Crystal record: C4H14F2CoN2O6 (P21/c)

This crystal was modelled from C4H14Cl2CoN2O6 (P21/c) by replacing Cl by F.

We optimised the atoms and lattice with plane-wave PBEsol in our DFT code, keeping the symmetry. For comparison we relaxed it with the hybrid HSE06 (our DFT code).

Computing times, on virtual CPUs of a shared AMD EPYC server
Method | k-points | One run
PBEsol (our DFT code) | 3×3×3 | 91 s on 2 CPUs
r2SCAN (our DFT code) | 3×3×3 | 1.7 min on 2 CPUs
HISS (our DFT code) | 3×3×3 | 2.7 min on 8 CPUs
HSE06 (our DFT code) | 3×3×3 | 4 min on 8 CPUs
PBEsol+DMFT (w2dynamics) | 6×4×4 | not given
One run is the wall time to compute the 58-atom cell from scratch, at fixed geometry with those k-points, plus any analysis of its bands, orbitals and charges, which differs between methods. Semilocal runs correct the energies, forces and stresses of HISS (our DFT code) and HSE06 (our DFT code) for a coarse k-mesh, and a single run's time leaves them out. DMFT's k-points and times are for primitive cells, which can have fewer atoms, and one run covers its bands and all the iterations of its loop.

The formation energy's elemental references include diamond-cubic C. The HSE06 k-mesh is coarse, which can put its gap about 0.05 eV off. Bulk C4H14F2CoN2O6 was computed with parallel spins. At its relaxed geometry under PBEsol, one antiparallel start ends within 15 meV per magnetic atom, so the true order is left open.

The crystal is monoclinic, P21/c (No. 14), with a = 9.331 Å, b = 6.203 Å, c = 9.234 Å, β = 117.7°. Its sites are H 4e (0.098, 0.165, 0.365), 4e (0.147, 0.368, 0.053), 4e (0.861, 0.268, 0.136), 4e (0.227, 0.731, 0.055), 4e (0.315, 0.209, 0.347), 4e (0.427, 0.230, 0.143), 4e (0.586, 0.339, 0.109); C 4e (0.611, 0.011, 0.169), 4e (0.504, 0.199, 0.083); N 4e (0.403, 0.328, 0.410); O 4e (0.075, 0.219, 0.455), 4e (0.827, 0.170, 0.042), 4e (0.292, 0.531, 0.182); F 4e (0.161, 0.037, 0.256); Co 2a (0, 0, 0).

Property | Method and value
Band gap (eV) | PBEsol gives 0.55, HSE06 gives 5.19
Formation energy (eV/atom) | PBEsol gives −0.848, HSE06 gives −0.904
Spin moment per atom (μB) | PBEsol gives 0.10, HSE06 gives 0.10
Volume per atom (Å³) | PBEsol gives 8.16, HSE06 gives 8.77

In PBEsol the valence edge is mainly Co d; the conduction edge is mainly Co d. Local-orbital PBEsol in the program CP2K has no result, as it didn't converge within the allowed steps. Dynamical mean-field theory (PBEsol+DMFT in w2dynamics; U = 8.1 eV and J = 0.88 eV on Co d; a static U of 12 eV on F p and 6 eV on N p and 8 eV on O p) describes the paramagnet at 600 K. Such results depend on U and J. The paramagnet is an insulator, but the Monte Carlo doesn't settle the size of its gap. It has unscreened d moments of up to 2.9 μB.

At 0 K, PBEsol finds no imaginary vibration at the zone centre, though the machine-learned potential PET-OMat-S finds a vibration that is very soft or unstable.